Relaxed structures: EuFCl

Films of EuFCl with (100) faces were cut to different thicknesses. Each has the bulk's composition, and bare surfaces. The in-plane lattice was held at the bulk's, and all atoms relaxed.

EuFCl (P4/nmm), spin-polarized, relaxed in r2SCAN:
{"group": "P4/nmm", "origin": 2, "cell": {"a": 4.086, "c": 6.978}, "sites": [["Cl", "2c", 0.25, 0.25, 0.3546], ["Eu", "2c", 0.25, 0.25, 0.7946], ["F", "2a", 0.25, 0.75, 0]]}

The (100) surface of EuFCl (P4/nmm), 4.0 Å film, spin-polarized, relaxed in PBEsol:
6
Lattice="4.0202 0 0 0 6.9088 0 0 0 15.0101" pbc="T T F"
Cl 0 2.938 5.915
F 2.01 6.277 6.714
Eu 2.01 1.644 7.487
Eu 0 5.265 7.523
F 0 0.631 8.296
Cl 2.01 3.971 9.095

The (100) surface of EuFCl (P4/nmm), 4.0 Å film, spin-polarized, relaxed in r2SCAN:
6
Lattice="4.0857 0 0 0 6.9804 0 0 0 15.0101" pbc="T T F"
Cl 0 2.96 5.899
F 2.043 6.339 6.724
Eu 2.043 1.649 7.495
Eu 0 5.331 7.515
F 0 0.642 8.286
Cl 2.043 4.02 9.111

The (100) surface of EuFCl (P4/nmm), 6.0 Å film, spin-polarized, relaxed in PBEsol:
9
Lattice="4.0202 0 0 0 6.9088 0 0 0 17.0202" pbc="T T F"
F 2.01 6.437 5.964
Cl 0 2.605 6.554
Eu 0 5.506 6.576
F 0 0.124 8.51
Eu 2.01 1.719 8.51
Cl 2.01 4.628 8.51
Eu 0 5.506 10.445
Cl 0 2.605 10.467
F 2.01 6.437 11.056

The (100) surface of EuFCl (P4/nmm), 6.0 Å film, spin-polarized, relaxed in r2SCAN:
9
Lattice="4.0857 0 0 0 6.9804 0 0 0 17.0202" pbc="T T F"
F 2.043 6.694 6.308
Cl 0 2.611 6.494
Eu 0 5.56 6.589
F 0 0.063 8.51
Eu 2.043 1.57 8.51
Cl 2.043 4.571 8.51
Eu 0 5.56 10.431
Cl 0 2.611 10.526
F 2.043 6.694 10.712

The (100) surface of EuFCl (P4/nmm), 8.0 Å film, spin-polarized, relaxed in PBEsol:
12
Lattice="4.0202 0 0 0 6.9088 0 0 0 19.0303" pbc="T T F"
Cl 0 2.49 6.42
F 2.01 6.501 6.418
Eu 0 5.306 6.781
Eu 2.01 1.393 8.27
F 0 6.883 8.535
Cl 2.01 4.427 8.694
Cl 0 2.482 10.336
F 2.01 0.025 10.496
Eu 0 5.516 10.761
Eu 2.01 1.603 12.25
F 0 0.408 12.613
Cl 2.01 4.419 12.61

The (100) surface of EuFCl (P4/nmm), 8.0 Å film, spin-polarized, relaxed in r2SCAN:
12
Lattice="4.0857 0 0 0 6.9804 0 0 0 19.0303" pbc="T T F"
Cl 0 2.505 6.373
F 2.043 6.571 6.395
Eu 0 5.375 6.732
Eu 2.043 1.382 8.259
F 0 6.949 8.52
Cl 2.043 4.481 8.671
Cl 0 2.499 10.36
F 2.043 0.031 10.511
Eu 0 5.598 10.772
Eu 2.043 1.605 12.299
F 0 0.409 12.635
Cl 2.043 4.476 12.657

The (100) surface of EuFCl (P4/nmm), 10.1 Å film, spin-polarized, relaxed in PBEsol:
15
Lattice="4.0202 0 0 0 6.9088 0 0 0 21.0404" pbc="T T F"
F 2.01 6.56 6.356
Cl 0 2.571 6.478
Eu 0 5.406 6.689
Eu 2.01 1.516 8.386
F 0 0.061 8.474
Cl 2.01 4.486 8.638
F 2.01 0.101 10.52
Cl 0 2.488 10.52
Eu 0 5.594 10.52
Cl 2.01 4.486 12.402
F 0 0.061 12.566
Eu 2.01 1.516 12.654
Eu 0 5.406 14.352
Cl 0 2.571 14.562
F 2.01 6.56 14.685

The (100) surface of EuFCl (P4/nmm), 10.1 Å film, spin-polarized, relaxed in r2SCAN:
15
Lattice="4.0857 0 0 0 6.9804 0 0 0 21.0404" pbc="T T F"
F 2.043 6.653 6.346
Cl 0 2.594 6.404
Eu 0 5.484 6.63
F 0 0.055 8.447
Eu 2.043 1.503 8.353
Cl 2.043 4.535 8.599
F 2.043 0.091 10.52
Cl 0 2.49 10.52
Eu 0 5.667 10.52
Cl 2.043 4.535 12.441
F 0 0.055 12.593
Eu 2.043 1.503 12.688
Eu 0 5.484 14.41
Cl 0 2.594 14.637
F 2.043 6.653 14.695
